Relaxed structures: Mn3GaN

Shear strain was applied to Mn3GaN between [110] and [001]. The strain is the decrease of the right angle between them, in hundredths of a radian. Only the atoms relaxed in the strained cells.

Mn3GaN (Pm-3m), +1.8% shear strain between [110] and [001], spin-polarized, relaxed in PBE (VASP):
{"group": "C2/m", "cell": {"a": 5.335, "b": 5.335, "c": 3.773, "beta": 91.03}, "sites": [["Ga", "2a", 0, 0, 0], ["Mn", "2b", 0, 0.5, 0], ["Mn", "4f", 0.25, 0.25, 0.5], ["N", "2d", 0, 0.5, 0.5]]}

Mn3GaN (Pm-3m), +3.6% shear strain between [110] and [001], spin-polarized, relaxed in PBE (VASP):
{"group": "C2/m", "cell": {"a": 5.336, "b": 5.335, "c": 3.773, "beta": 92.06}, "sites": [["Ga", "2a", 0, 0, 0], ["Mn", "2b", 0, 0.5, 0], ["Mn", "4f", 0.25, 0.25, 0.5], ["N", "2d", 0, 0.5, 0.5]]}

Mn3GaN (Pm-3m), +5.4% shear strain between [110] and [001], spin-polarized, relaxed in PBE (VASP):
{"group": "C2/m", "cell": {"a": 5.337, "b": 5.335, "c": 3.774, "beta": 93.09}, "sites": [["Ga", "2a", 0, 0, 0], ["Mn", "2b", 0, 0.5, 0], ["Mn", "4f", 0.25, 0.25, 0.5], ["N", "2d", 0, 0.5, 0.5]]}
